Computed properties of Co4CuSe8 (F-43m)

The starting structure is a calculated one from the Alexandria database (agm006092827).

The geometry is from r2SCAN (VASP, 500 eV cutoff) under symmetry constraints. Single-point runs followed with the hybrid HSE06 (VASP). Values from PBEsol (VASP) and the machine-learned potential PET-OMat-S follow a separate relaxation.

Computing times, on virtual CPUs of a shared AMD EPYC server
Method | k-points | One run
r2SCAN (VASP) | 6×6×6 | not given
r2SCAN (GPAW) | 6×6×6 | 3.3 min on 8 CPUs
PBEsol (VASP) | 6×6×6 | not given
SCAN (VASP) | 6×6×6 | not given
HSE06 (VASP) | 6×6×6 | not given
PET-OMat-S | n/a | under 1 s on 1 CPU
PBEsol+DMFT (w2dynamics) | 6×6×6 | not given
One run is the wall time to compute the 13-atom cell from scratch, at fixed geometry with those k-points, plus any analysis of its bands, orbitals and charges, which differs between methods. HSE06 (VASP) takes its exact exchange from every second k-point along each axis. DMFT's k-points and times are for primitive cells, which can have fewer atoms, and one run covers its bands and all the iterations of its loop.

The properties listed below are for a state with no moment on Co. HSE06 tends to make a metal's bands too wide and its moments too large, so a GGA is often nearer to measurement. The density of states is a broadened average over interpolated bands, and can be 20% or more from the value at the Fermi level itself.

The crystal is cubic (F-43m). Its primitive cell in POSCAR format:
Co4CuSe8
1.0
4.9385 -3.492 -3.492
0 0 -6.9841
4.9385 3.492 -3.492
Co Cu Se
4 1 8
Direct
0.6224 0.1329 0.6224
0.6224 0.6224 0.1329
0.6224 0.6224 0.6224
0.1329 0.6224 0.6224
0 0 0
0.8635 0.4095 0.8635
0.8635 0.8635 0.4095
0.8635 0.8635 0.8635
0.4095 0.8635 0.8635
0.385 0.8449 0.385
0.385 0.385 0.8449
0.385 0.385 0.385
0.8449 0.385 0.385

Method | Formation energy (eV/atom) | Volume per atom (Å³) | Bulk modulus (GPa) | Density of states within 0.4 eV of E_F (states/eV per atom)
r2SCAN | −0.337 | 18.53 | n/a | 0.51
HSE06 | n/a | n/a | n/a | 0.31
PBEsol | −0.338 | 17.93 | n/a | 0.54
PET-OMat-S | −0.291 | 18.98 | 56 | n/a

It has no band gap in r2SCAN, and the states at the Fermi level are mainly Co d and Se p. It has none in HSE06 either. Dynamical mean-field theory (PBEsol+DMFT in w2dynamics; U = 7.3 eV and J = 0.88 eV on Co d; a static U of 3 eV on Se p) describes the paramagnet at 600 K. Such results depend on U and J, and some true Mott insulators stay metals. The paramagnet is a Fermi liquid. It has a mass enhancement of 1.2 and no large unscreened d moment.

At 0 K, PET-OMat-S finds no imaginary vibration at the zone centre.